Fe2Ni2AsP (R-3m)

The starting structure is that of Rh4AsP (R-3m), with Rh replaced by equal parts of Fe and Ni in one ordered arrangement.

PBEsol: plane-wave DFT (VASP), gave the structure
PET-OMat-S: machine-learned potential, relaxed for itself

Computing times, on virtual CPUs of a shared server
Method | k-points | One run
PBEsol (VASP) | 10×10×10 | 4.1 min on 2 CPUs
PET-OMat-S | n/a | under 1 s on 1 CPU
One run is the wall time to compute the 6-atom cell from scratch, at fixed geometry with those k-points, plus any analysis of its bands, orbitals and charges, which differs between methods.

The density of states is a broadened average over interpolated bands, and can be 20% or more from the value at the Fermi level itself. The formation energy's elemental references include orthorhombic P. Bulk Fe2Ni2AsP was computed with parallel spins. At its relaxed geometry under PBEsol, the lower of two antiparallel starts ends within 15 meV per magnetic atom, so the true order is left open.

The crystal is trigonal (R-3m). Its primitive cell in extended XYZ format, in Å:
6
Lattice="1.8585 3.219 0 -1.8585 3.219 0 0 -2.146 6.0858" pbc="T T T"
P 0 0 0
Fe 0 2.146 0.714
Fe 0 2.146 5.372
Ni 0 4.292 3.867
Ni 0 0 2.219
As 0 2.146 3.043

Property | Method and value
Formation energy (eV/atom) | PBEsol gives −0.322, PET-OMat-S gives −0.270
Spin moment per atom (μB) | PBEsol gives 0.18
Volume per atom (Å³) | PBEsol gives 12.14, PET-OMat-S gives 12.52
Bulk modulus (GPa) | PET-OMat-S gives 172
Density of states at E_F (states/eV per atom) | PBEsol gives 0.99

It has no band gap in PBEsol, and the states at the Fermi level are mainly Fe d.

At 0 K, PET-OMat-S finds it unstable, with imaginary vibration in a supercell of 48 atoms (down to 94i cm⁻¹).